Relaxed structures: GeBi2Te4

One point defect at a time was put into a sheet of strained GeBi2Te4: Ge vacancy; Bi vacancy (site 2 of 2). The perfect cell has 28 atoms. Its lattice was held, and the atoms relaxed.

A sheet of GeBi2Te4, under +1% of biaxial strain in its plane, relaxed in PBEsol (GPAW):
28
Lattice="8.5951 0 0 -4.2976 7.4436 0 0 0 24.2009" pbc="T T F"
Te 0 0 6.581
Te 4.298 0 6.581
Te -2.149 3.722 6.581
Te 2.149 3.722 6.581
Bi 0 2.481 8.323
Bi 4.298 2.481 8.323
Bi -2.149 6.203 8.323
Bi 2.149 6.203 8.323
Te 2.149 1.241 10.385
Te 6.446 1.241 10.385
Te 0 4.962 10.385
Te 4.298 4.962 10.385
Bi 0 0 12.441
Bi 4.298 0 12.441
Bi -2.149 3.722 12.441
Bi 2.149 3.722 12.441
Te 0 2.481 14.217
Te 4.298 2.481 14.217
Te -2.149 6.203 14.217
Te 2.149 6.203 14.217
Ge 2.149 1.241 16.236
Ge 6.446 1.241 16.236
Ge 0 4.962 16.236
Ge 4.298 4.962 16.236
Te 0 0 17.588
Te 4.298 0 17.588
Te -2.149 3.722 17.588
Te 2.149 3.722 17.588

A neutral Ge vacancy in a sheet of GeBi2Te4, under +1% of biaxial strain in its plane, 28-atom cell, spin-polarized, relaxed in PBEsol (GPAW):
27
Lattice="8.5951 0 0 -4.2976 7.4436 0 0 0 24.2009" pbc="T T F"
Te 0.004 0.002 6.59
Te 4.293 0.002 6.59
Te -2.149 3.722 6.587
Te 2.149 3.717 6.59
Bi -0.008 2.486 8.338
Bi 4.306 2.486 8.338
Bi -2.149 6.194 8.338
Bi 2.149 6.203 8.326
Te 2.149 1.241 10.401
Te 6.446 1.239 10.382
Te 0.001 4.963 10.382
Te 4.297 4.963 10.382
Bi -2.149 3.722 12.448
Bi 0.016 0.009 12.451
Bi 4.282 0.009 12.451
Bi 2.149 3.704 12.451
Te 0.005 2.478 14.225
Te 4.293 2.478 14.225
Te -2.149 6.209 14.225
Te 2.149 6.203 14.246
Ge 6.446 1.097 16.387
Ge 0.124 5.034 16.387
Ge 4.173 5.034 16.387
Te 0.112 0.065 17.414
Te 4.185 0.065 17.414
Te 2.149 3.592 17.414
Te -2.149 3.722 17.482

A neutral Bi vacancy (site 2 of 2) in a sheet of GeBi2Te4, under +1% of biaxial strain in its plane, 28-atom cell, spin-polarized, relaxed in PBEsol (GPAW):
27
Lattice="8.5951 0 0 -4.2976 7.4436 0 0 0 24.2009" pbc="T T F"
Te 4.298 0 6.609
Te 0 0.222 6.802
Te -1.956 3.611 6.802
Te 1.956 3.611 6.802
Bi 4.298 2.523 8.268
Bi -2.185 6.182 8.268
Bi 2.185 6.182 8.268
Te 2.105 1.266 10.435
Te 6.49 1.266 10.435
Te 0 4.912 10.435
Te 4.298 4.962 10.447
Bi 4.298 0 12.159
Bi 0 0.012 12.408
Bi -2.139 3.716 12.408
Bi 2.139 3.716 12.408
Te 4.298 2.477 14.234
Te -2.145 6.205 14.234
Te 2.145 6.205 14.234
Te 0 2.481 14.276
Ge 4.298 4.962 16.098
Ge 2.175 1.225 16.194
Ge 6.42 1.225 16.194
Ge 0 4.993 16.194
Te 2.154 3.725 17.519
Te 6.442 3.725 17.519
Te 4.298 7.438 17.519
Te 4.298 0 17.593
